Relaxed structures: Mg2SiO4

In Mg2SiO4, one Mg atom in 20 (4-fold site) was replaced by Cu or Bi. All runs used one cell of 70 atoms, in which the atoms and the lattice relaxed.

Cu substituting for Mg (4-fold site) in Mg2SiO4 (Cmc21), 1 in 20, spin-polarized, relaxed in HSE06:
70
Lattice="-6.891 -4.6916 0.0064 -6.891 4.6916 -0.0064 0 0.0127 -9.3819" pbc="T T T"
Cu -5.513 0.85 -9.09
O -8.286 -2.764 -8.057
O -5.513 -2.757 -8.054
O -9.631 1.928 -8.063
O -6.882 1.898 -8.05
O -4.144 1.898 -8.05
Mg -9.647 -1.292 -7.815
Mg -6.904 -1.314 -7.779
Mg -4.122 -1.314 -7.779
Mg -8.269 3.4 -7.821
Mg -5.513 3.378 -7.828
O -6.892 -4.632 -7.022
O -8.262 0.049 -6.981
O -2.764 0.049 -6.981
O -11.024 0.06 -7.028
O -5.513 0.031 -6.929
Si -8.272 -3.505 -6.443
Si -5.513 -3.503 -6.442
Si -9.645 1.187 -6.45
Si -6.898 1.189 -6.402
Si -4.128 1.189 -6.402
O -9.659 -2.371 -6.011
O -6.899 -2.382 -6.008
O -4.126 -2.382 -6.008
O -8.258 2.321 -6.018
O -5.513 2.317 -6.002
O -12.404 0.421 -4.919
O -9.65 0.432 -4.914
O -6.901 0.445 -4.872
O -4.125 0.445 -4.872
O -1.376 0.432 -4.914
Mg -11.023 -1.008 -4.671
Mg -8.27 -1.013 -4.711
Mg -2.756 -1.013 -4.711
Mg -6.894 3.683 -4.678
Mg -5.513 -0.984 -4.648
O -9.633 -1.898 -3.376
O -6.893 -1.921 -3.377
O -4.133 -1.921 -3.377
O -8.283 2.794 -3.382
O -5.513 2.777 -3.346
Mg -8.27 -3.37 -3.121
Mg -5.513 -3.391 -3.113
Mg -9.647 1.322 -3.127
Mg -6.893 1.326 -3.083
Mg -4.133 1.326 -3.083
O -5.513 -0.082 -2.357
O -11.015 -0.033 -2.323
O -8.255 -0.033 -2.307
O -2.77 -0.033 -2.307
O -6.901 4.659 -2.329
Si -9.642 -1.158 -1.757
Si -6.877 -1.187 -1.771
Si -4.148 -1.187 -1.771
Si -8.274 3.533 -1.763
Si -5.513 3.486 -1.728
O -8.253 -2.291 -1.319
O -5.513 -2.311 -1.324
O -9.664 2.4 -1.326
O -6.943 2.42 -1.328
O -4.083 2.42 -1.328
O -12.404 -0.418 -0.214
O -9.624 -0.4 -0.217
O -6.878 -0.431 -0.21
O -4.148 -0.431 -0.21
O -1.402 -0.4 -0.217
Mg -8.231 1.056 -0.086
Mg -2.794 1.056 -0.086
Mg -6.902 -3.67 -0.003
Mg -11.015 1.022 -0.01

Cu substituting for Mg (4-fold site) in Mg2SiO4 (Cmc21), 1 in 20, spin-polarized, relaxed in PBEsol:
70
Lattice="-6.9201 -4.706 0.0062 -6.9201 4.706 -0.0062 0 0.0124 -9.4095" pbc="T T T"
Cu -5.536 0.837 -9.103
O -8.323 -2.772 -8.085
O -5.536 -2.765 -8.084
O -9.669 1.934 -8.091
O -6.91 1.897 -8.072
O -4.162 1.897 -8.072
Mg -5.536 3.382 -7.858
Mg -9.687 -1.292 -7.84
Mg -6.93 -1.316 -7.803
Mg -4.142 -1.316 -7.803
Mg -8.306 3.414 -7.846
O -6.921 -4.651 -7.043
O -8.296 0.043 -6.996
O -2.777 0.043 -6.996
O -11.071 0.055 -7.049
O -5.536 0.021 -6.926
Si -8.306 -3.514 -6.462
Si -5.536 -3.516 -6.463
Si -9.687 1.192 -6.469
Si -6.926 1.191 -6.412
Si -4.146 1.191 -6.412
O -9.702 -2.369 -6.028
O -6.928 -2.381 -6.024
O -4.144 -2.381 -6.024
O -8.29 2.337 -6.034
O -5.536 2.334 -6.012
O -12.456 0.42 -4.932
O -9.692 0.434 -4.926
O -6.933 0.449 -4.874
O -4.139 0.449 -4.874
O -1.38 0.434 -4.926
Mg -11.07 -1.016 -4.695
Mg -8.305 -1.018 -4.732
Mg -5.536 -0.992 -4.679
Mg -2.767 -1.018 -4.732
Mg -6.922 3.69 -4.701
O -9.673 -1.902 -3.39
O -6.922 -1.93 -3.397
O -4.151 -1.93 -3.397
O -8.319 2.804 -3.396
O -5.536 2.786 -3.354
Mg -8.306 -3.381 -3.133
Mg -5.536 -3.407 -3.127
Mg -9.686 1.325 -3.14
Mg -6.921 1.331 -3.086
Mg -4.151 1.331 -3.086
O -5.536 -0.082 -2.367
O -11.06 -0.026 -2.324
O -8.287 -0.028 -2.314
O -2.785 -0.028 -2.314
O -6.933 4.68 -2.331
Si -9.681 -1.159 -1.761
Si -6.903 -1.193 -1.784
Si -4.169 -1.193 -1.784
Si -8.311 3.547 -1.767
Si -5.536 3.492 -1.724
O -8.283 -2.303 -1.321
O -5.536 -2.329 -1.33
O -9.71 2.403 -1.327
O -6.978 2.424 -1.324
O -4.094 2.424 -1.324
O -12.456 -0.417 -0.209
O -9.656 -0.397 -0.213
O -6.905 -0.438 -0.209
O -4.167 -0.438 -0.209
O -1.416 -0.397 -0.213
Mg -8.253 1.065 -0.092
Mg -2.819 1.065 -0.092
Mg -6.934 -3.675 -0.018
Mg -11.058 1.031 -0.024

Cu substituting for Mg (4-fold site) in Mg2SiO4 (Cmc21), 1 in 20, spin-polarized, relaxed in r2SCAN:
70
Lattice="-6.9022 -4.6915 0.0062 -6.9022 4.6915 -0.0062 0 0.0124 -9.3948" pbc="T T T"
Cu -5.522 0.848 -9.102
O -8.3 -2.761 -8.068
O -5.522 -2.754 -8.067
O -9.646 1.931 -8.074
O -6.894 1.899 -8.06
O -4.15 1.899 -8.06
Mg -9.662 -1.287 -7.826
Mg -6.913 -1.31 -7.789
Mg -4.13 -1.31 -7.789
Mg -8.284 3.404 -7.832
Mg -5.522 3.378 -7.841
O -6.903 -4.634 -7.031
O -8.275 0.046 -6.988
O -2.768 0.046 -6.988
O -11.043 0.057 -7.037
O -5.522 0.028 -6.929
Si -8.285 -3.503 -6.451
Si -5.522 -3.503 -6.45
Si -9.661 1.189 -6.457
Si -6.909 1.189 -6.406
Si -4.135 1.189 -6.406
O -9.676 -2.363 -6.018
O -6.91 -2.375 -6.015
O -4.134 -2.375 -6.015
O -8.27 2.328 -6.024
O -5.522 2.324 -6.005
O -12.424 0.421 -4.925
O -9.666 0.433 -4.92
O -6.913 0.446 -4.874
O -4.131 0.446 -4.874
O -1.377 0.433 -4.92
Mg -11.041 -1.015 -4.685
Mg -8.284 -1.018 -4.723
Mg -5.522 -0.993 -4.668
Mg -2.76 -1.018 -4.723
Mg -6.905 3.677 -4.691
O -9.649 -1.9 -3.381
O -6.904 -1.925 -3.385
O -4.14 -1.925 -3.385
O -8.297 2.791 -3.388
O -5.522 2.774 -3.348
Mg -8.284 -3.373 -3.126
Mg -5.522 -3.397 -3.119
Mg -9.662 1.319 -3.132
Mg -6.903 1.323 -3.085
Mg -4.14 1.323 -3.085
O -5.522 -0.081 -2.359
O -11.031 -0.03 -2.323
O -8.268 -0.03 -2.31
O -2.776 -0.03 -2.31
O -6.915 4.662 -2.33
Si -9.658 -1.158 -1.758
Si -6.887 -1.19 -1.776
Si -4.156 -1.19 -1.776
Si -8.288 3.534 -1.764
Si -5.522 3.48 -1.724
O -8.264 -2.297 -1.32
O -5.522 -2.319 -1.325
O -9.682 2.395 -1.326
O -6.957 2.415 -1.326
O -4.086 2.415 -1.326
O -12.424 -0.418 -0.212
O -9.636 -0.399 -0.216
O -6.89 -0.435 -0.21
O -4.154 -0.435 -0.21
O -1.407 -0.399 -0.216
Mg -8.24 1.063 -0.092
Mg -2.804 1.063 -0.092
Mg -6.914 -3.663 -0.013
Mg -11.032 1.029 -0.019

Bi substituting for Mg (4-fold site) in Mg2SiO4 (Cmc21), 1 in 20, spin-polarized, relaxed in HSE06:
70
Lattice="-7.1081 -4.757 -0.0217 -7.1081 4.757 0.0217 0 -0.043 -9.3474" pbc="T T T"
Mg -7.145 -3.78 -9.338
Mg -11.336 0.977 -9.316
Mg -8.538 0.866 -9.142
Mg -2.835 0.866 -9.142
O -5.686 -2.813 -8.064
O -8.531 -2.825 -8.042
O -9.95 1.932 -8.02
O -7.121 2.02 -7.898
O -4.252 2.02 -7.898
Mg -7.087 -1.35 -7.777
Mg -4.286 -1.35 -7.777
Mg -9.929 -1.351 -7.747
Mg -8.552 3.406 -7.726
Mg -5.686 3.489 -7.607
O -7.134 -4.69 -7.075
O -11.347 0.067 -7.053
O -8.498 0.057 -7.051
O -2.875 0.057 -7.051
O -5.686 0.061 -6.913
Si -5.686 -3.533 -6.462
Si -8.506 -3.547 -6.431
Si -9.975 1.21 -6.409
Si -7.112 1.215 -6.357
Si -4.261 1.215 -6.357
O -9.895 -2.46 -5.976
O -7.086 -2.457 -6.026
O -4.287 -2.457 -6.026
O -8.586 2.297 -5.954
O -5.686 2.327 -5.893
O -12.795 0.38 -4.961
O -9.968 0.388 -4.911
O -7.143 0.438 -4.858
O -4.23 0.438 -4.858
O -1.405 0.388 -4.911
Mg -5.686 -0.951 -4.722
Mg -8.534 -1 -4.567
Mg -2.839 -1 -4.567
Mg -11.373 -0.996 -4.546
Mg -7.108 3.761 -4.524
O -7.065 -1.942 -3.44
O -4.308 -1.942 -3.44
O -9.889 -1.989 -3.349
O -8.592 2.768 -3.328
Mg -5.686 -3.359 -3.242
O -5.686 2.739 -3.247
Mg -8.474 -3.508 -3.103
Mg -10.007 1.249 -3.082
Mg -7.191 1.332 -3.046
Mg -4.182 1.332 -3.046
O -8.513 -0.199 -2.397
O -2.86 -0.199 -2.397
O -14.109 -0.026 -2.447
O -11.48 -0.026 -2.447
O -5.686 -0.049 -2.352
Si -12.795 -0.924 -1.86
Si -7.04 -1.252 -1.798
Si -4.333 -1.252 -1.798
Si -9.679 -1.418 -1.671
Si -8.802 3.339 -1.649
O -5.686 -2.31 -1.391
O -8.27 -2.406 -1.348
O -10.211 2.352 -1.327
O -7.749 2.114 -1.194
O -3.624 2.114 -1.194
O -9.908 -0.457 -0.272
O -1.465 -0.457 -0.272
Bi -5.686 1.397 -0.283
O -7.128 -0.487 -0.25
O -4.245 -0.487 -0.25
O -12.795 -0.357 -0.225

Bi substituting for Mg (4-fold site) in Mg2SiO4 (Cmc21), 1 in 20, spin-polarized, relaxed in PBEsol:
70
Lattice="-7.1206 -4.7633 -0.022 -7.1206 4.7633 0.022 0 -0.0435 -9.3793" pbc="T T T"
Mg -7.151 -3.775 -9.388
Mg -11.363 0.988 -9.366
Mg -8.562 0.889 -9.195
Mg -2.831 0.889 -9.195
O -8.542 -2.825 -8.068
O -5.696 -2.817 -8.089
O -9.971 1.939 -8.046
O -7.142 2.02 -7.932
O -4.251 2.02 -7.932
Mg -7.101 -1.35 -7.8
Mg -4.292 -1.35 -7.8
Mg -9.946 -1.343 -7.778
Mg -8.568 3.421 -7.756
Mg -5.696 3.492 -7.652
O -7.143 -4.701 -7.08
O -11.371 0.063 -7.058
O -8.517 0.056 -7.065
O -2.876 0.056 -7.065
O -5.696 0.056 -6.944
Si -5.696 -3.543 -6.476
Si -8.524 -3.55 -6.447
Si -9.99 1.213 -6.425
Si -7.126 1.214 -6.379
Si -4.267 1.214 -6.379
O -9.919 -2.446 -5.991
O -7.099 -2.444 -6.034
O -4.294 -2.444 -6.034
O -8.594 2.317 -5.969
O -5.696 2.341 -5.916
O -12.817 0.383 -4.957
O -9.983 0.394 -4.919
O -7.149 0.431 -4.872
O -4.244 0.431 -4.872
O -1.41 0.394 -4.919
Mg -5.696 -0.98 -4.752
Mg -11.39 -1.017 -4.599
Mg -8.548 -1.013 -4.604
Mg -2.845 -1.013 -4.604
Mg -7.124 3.747 -4.577
O -9.913 -1.99 -3.378
O -7.08 -1.956 -3.447
O -4.312 -1.956 -3.447
O -8.6 2.773 -3.356
O -5.696 2.739 -3.275
Mg -5.696 -3.384 -3.233
Mg -8.5 -3.508 -3.113
Mg -10.013 1.255 -3.091
Mg -7.194 1.331 -3.063
Mg -4.199 1.331 -3.063
O -8.536 -0.186 -2.409
O -2.857 -0.186 -2.409
O -5.696 -0.056 -2.358
O -14.155 -0.046 -2.42
O -11.48 -0.046 -2.42
Si -7.063 -1.259 -1.802
Si -4.33 -1.259 -1.802
Si -5.696 3.8 -1.823
Si -9.733 -1.389 -1.693
Si -8.78 3.374 -1.671
O -5.696 -2.333 -1.38
O -8.31 -2.408 -1.348
O -10.204 2.355 -1.326
O -7.734 2.129 -1.211
O -3.659 2.129 -1.211
O -9.933 -0.447 -0.261
O -1.46 -0.447 -0.261
Bi -5.696 1.372 -0.272
O -7.15 -0.489 -0.246
O -4.243 -0.489 -0.246
O -12.817 -0.368 -0.203

Bi substituting for Mg (4-fold site) in Mg2SiO4 (Cmc21), 1 in 20, spin-polarized, relaxed in r2SCAN:
70
Lattice="-7.1191 -4.7576 -0.0214 -7.1191 4.7576 0.0214 0 -0.0423 -9.3598" pbc="T T T"
Mg -7.156 -3.774 -9.359
Mg -11.354 0.984 -9.338
Mg -8.551 0.871 -9.151
Mg -2.839 0.871 -9.151
O -8.544 -2.82 -8.052
O -5.695 -2.809 -8.074
O -9.966 1.938 -8.031
O -7.136 2.024 -7.907
O -4.255 2.024 -7.907
Mg -9.944 -1.344 -7.757
Mg -7.097 -1.346 -7.786
Mg -4.293 -1.346 -7.786
Mg -8.566 3.414 -7.736
Mg -5.695 3.494 -7.625
O -7.146 -4.691 -7.082
O -11.364 0.066 -7.061
O -8.511 0.055 -7.061
O -2.88 0.055 -7.061
O -5.695 0.059 -6.924
Si -5.695 -3.531 -6.468
Si -8.518 -3.543 -6.436
Si -9.992 1.215 -6.414
Si -7.124 1.217 -6.363
Si -4.267 1.217 -6.363
O -9.91 -2.45 -5.98
O -7.096 -2.447 -6.03
O -4.295 -2.447 -6.03
O -8.6 2.307 -5.958
O -5.695 2.337 -5.9
O -12.814 0.382 -4.965
O -9.984 0.39 -4.917
O -7.153 0.438 -4.864
O -4.238 0.438 -4.864
O -1.407 0.39 -4.917
Mg -5.695 -0.961 -4.735
Mg -11.39 -1.005 -4.561
Mg -8.548 -1.006 -4.579
Mg -2.843 -1.006 -4.579
Mg -7.12 3.753 -4.54
O -9.907 -1.994 -3.356
O -7.077 -1.948 -3.445
O -4.313 -1.948 -3.445
O -5.695 2.736 -3.257
O -8.603 2.764 -3.334
Mg -5.695 -3.364 -3.245
Mg -8.49 -3.513 -3.106
Mg -10.02 1.244 -3.085
Mg -7.2 1.328 -3.049
Mg -4.191 1.328 -3.049
O -8.529 -0.198 -2.405
O -2.861 -0.198 -2.405
O -5.695 -0.051 -2.359
O -14.131 -0.023 -2.447
O -11.498 -0.023 -2.447
Si -12.814 -0.923 -1.86
Si -7.052 -1.256 -1.8
Si -4.339 -1.256 -1.8
Si -9.697 -1.419 -1.672
Si -8.812 3.338 -1.651
O -5.695 -2.318 -1.39
O -8.286 -2.409 -1.348
O -10.224 2.348 -1.327
O -7.762 2.111 -1.194
O -3.629 2.111 -1.194
O -9.924 -0.456 -0.271
O -1.467 -0.456 -0.271
Bi -5.695 1.398 -0.282
O -7.14 -0.49 -0.25
O -4.25 -0.49 -0.25
O -12.814 -0.355 -0.219
